Relaxed structures: ScAl3N4

Films of ScAl3N4 with (010) faces were cut to different thicknesses. Each has the bulk's composition, and bare surfaces. Indices refer to the conventional cell of the ordered crystal (Cm). On the hexagonal axes of the simpler crystal in which Sc and Al aren't told apart, (010) is of the type {11-20}. The in-plane lattice was held at the bulk's, and all atoms relaxed.

The (010) surface of ScAl3N4 (Cm), 4.8 Å film, relaxed in PBE (Quantum ESPRESSO):
24
Lattice="10.2072 0.0003 0 -0.0002 5.6305 0 0 0 16.2256" pbc="T T F"
N 3.257 0.893 6.419
Sc 7.742 4.648 6.366
N 8.277 0.975 6.542
N 5.779 4.685 6.57
N 0.605 4.768 6.582
Al 5.038 0.696 6.716
Al 2.43 4.937 6.7
Al 10.067 0.811 6.754
N 0.56 1.923 8.113
Sc 2.673 1.949 8.113
N 5.662 1.878 8.113
Al 7.654 1.855 8.113
N 8.303 3.662 8.113
Al 5.181 3.778 8.113
Al 10.2 3.758 8.113
N 3.212 3.943 8.113
Al 5.038 0.696 9.509
Al 10.067 0.811 9.472
Al 2.43 4.937 9.526
N 0.605 4.768 9.644
N 8.277 0.975 9.684
N 5.779 4.685 9.655
N 3.257 0.893 9.807
Sc 7.742 4.648 9.86

The (010) surface of ScAl3N4 (Cm), 6.5 Å film, relaxed in PBE (Quantum ESPRESSO):
32
Lattice="10.2072 0.0003 0 -0.0002 5.6305 0 0 0 17.8384" pbc="T T F"
Sc 7.748 4.648 6.306
N 3.253 0.875 6.426
N 8.283 0.942 6.577
N 5.795 4.717 6.576
N 0.613 4.759 6.635
Al 5.026 0.71 6.764
Al 2.428 4.931 6.754
Al 10.059 0.773 6.875
N 8.309 3.667 8.037
Al 5.132 3.78 8.029
Sc 2.644 1.922 8.084
N 5.663 1.898 8.098
Al 7.647 1.891 8.057
Al 10.203 3.721 8.085
N 3.199 3.914 8.106
N 0.553 1.898 8.159
N 8.303 1.099 9.732
N 0.559 4.713 9.74
N 5.657 4.713 9.679
N 3.206 0.851 9.801
Al 5.099 0.906 9.754
Al 0.028 0.965 9.809
Al 2.543 4.707 9.782
Sc 7.748 4.738 9.754
Al 4.955 3.588 10.963
Al 7.532 2.116 11.084
Al 10.129 3.525 11.075
N 5.717 1.943 11.203
N 0.692 1.901 11.263
N 3.179 3.757 11.261
N 8.357 3.69 11.412
Sc 2.645 1.833 11.532

The (010) surface of ScAl3N4 (Cm), 8.1 Å film, relaxed in PBE (Quantum ESPRESSO):
40
Lattice="10.2072 0.0003 0 -0.0002 5.6305 0 0 0 19.4512" pbc="T T F"
Sc 7.735 4.63 6.307
N 3.283 0.857 6.38
N 8.269 0.931 6.575
N 5.794 4.691 6.624
N 0.626 4.766 6.63
Al 2.441 4.926 6.733
Al 5.046 0.694 6.775
Al 10.048 0.773 6.851
Sc 2.642 1.925 8.006
N 8.317 3.652 8.023
N 0.549 1.909 8.139
N 5.665 1.891 8.122
Al 7.646 1.879 8.076
Al 10.206 3.743 8.103
Al 5.13 3.774 8.102
N 3.192 3.91 8.112
N 3.209 0.894 9.726
Al 5.116 0.906 9.726
Al 10.176 0.989 9.726
N 8.251 1.083 9.726
N 0.551 4.723 9.726
N 5.632 4.677 9.726
Sc 7.724 4.688 9.726
Al 2.554 4.753 9.726
N 0.549 1.909 11.312
N 5.665 1.891 11.329
Al 10.206 3.743 11.348
Al 5.13 3.774 11.349
N 3.192 3.91 11.339
Sc 2.642 1.925 11.445
Al 7.646 1.879 11.375
N 8.317 3.652 11.428
Al 10.048 0.773 12.6
Al 5.046 0.694 12.676
Al 2.441 4.926 12.718
N 5.794 4.691 12.827
N 0.626 4.766 12.821
N 8.269 0.931 12.876
N 3.283 0.857 13.071
Sc 7.735 4.63 13.144
